Relaxed structures: GaP

In GaP, every Ga atom was replaced by B, Al or In. Each began in the structure of GaP, and the atoms and the lattice relaxed within its symmetry.

AlP (F-43m), held on the lattice of GaP, relaxed in PBE (Quantum ESPRESSO):
{"group": "F-43m", "cell": {"a": 5.502}, "sites": [["Al", "4a", 0, 0, 0], ["P", "4d", 0.25, 0.25, 0.75]]}
